Monoclinic Ag6AlIn3 from first principles

This crystal was built from Ag3Al2 (C2/m) by replacing 75% of the Al by Ga in an ordered pattern, then replacing Ga by In.

PBEsol: plane-wave DFT (VASP), gave the structure
PET-OMAD-S: machine-learned potential, relaxed for itself
r2SCAN: meta-GGA DFT (VASP), relaxed for itself

Computing times, on virtual CPUs of a shared AMD EPYC server
Method | k-points | One run
PBEsol (VASP) | 11×11×4 | 3.2 min on 8 CPUs
r2SCAN (VASP) | 11×11×4 | 5.2 min on 16 CPUs
PET-OMAD-S | n/a | under 1 s on 1 CPU
One run is the wall time to compute the 10-atom cell from scratch, at fixed geometry with those k-points, plus any analysis of its bands, orbitals and charges, which differs between methods.

In a related crystal, the density of states at E_F still moved on a denser k-mesh. The density of states is a broadened average over interpolated bands, and can be 20% or more from the value at the Fermi level itself.

data_Ag6AlIn3
_symmetry_space_group_name_H-M 'Cm'
_symmetry_Int_Tables_number 8
_cell_length_a 15.134
_cell_length_b 3.018
_cell_length_c 8.314
_cell_angle_alpha 90
_cell_angle_beta 103.8
_cell_angle_gamma 90
loop_
_atom_site_label
_atom_site_fract_x
_atom_site_fract_y
_atom_site_fract_z
Al1 0.7991 0 0.3695
In1 0.2033 0 0.6144
In2 0.592 0 0.287
In3 0.4074 0 0.7052
Ag1 0.9984 0 0.999
Ag2 0.9972 0 0.4965
Ag3 0.804 0 0.9163
Ag4 0.1992 0 0.0989
Ag5 0.6034 0 0.8082
Ag6 0.3961 0 0.2049

Method | Formation energy (eV/atom) | Volume per atom (Å³) | Bulk modulus (GPa) | Density of states at E_F (states/eV per atom)
PBEsol | 0.000 | 18.44 | n/a | 0.31
PET-OMAD-S | −0.007 | 18.41 | 83 | n/a
r2SCAN | n/a | 19.02 | n/a | 0.30

It has no band gap in PBEsol.

At 0 K, PET-OMAD-S finds no imaginary vibration in a supercell of 40 atoms.